Relaxed structures: SrCo2P2

Films of SrCo2P2 with (101) faces were cut to different thicknesses. Each has the bulk's composition, and bare surfaces. The in-plane lattice was held at the bulk's, and all atoms relaxed.

The (101) surface of SrCo2P2 (I4/mmm), 7.1 Å film, relaxed in PBEsol (GPAW):
10
Lattice="3.7349 0 0 -1.8675 6.0274 0 0 0 19.0301" pbc="T T F"
P 0 4.329 6.508
Co 1.867 3.641 7.2
Sr 0 0.99 7.355
Co 0 4.289 8.759
P 1.867 3.271 9.289
P 1.867 0.213 9.741
Co 1.867 5.222 10.271
Sr 0 2.494 11.675
Co 0 5.87 11.83
P 1.867 5.183 12.522

The (101) surface of SrCo2P2 (I4/mmm), 10.6 Å film, relaxed in PBEsol (GPAW):
15
Lattice="3.7349 0 0 -1.8675 6.0274 0 0 0 22.5766" pbc="T T F"
P 0 4.769 6.481
Co 1.867 3.976 7.069
Sr 0 1.107 7.479
Co 0 4.412 8.724
P 1.867 3.321 9.063
P 1.867 0.12 10.007
Co 1.867 5.044 10.435
Sr 0 2.323 11.288
Co 0 5.629 12.142
P 1.867 4.525 12.57
P 1.867 1.325 13.514
Co 0 0.234 13.852
Sr 0 3.539 15.098
Co 1.867 0.669 15.508
P 1.867 5.904 16.096
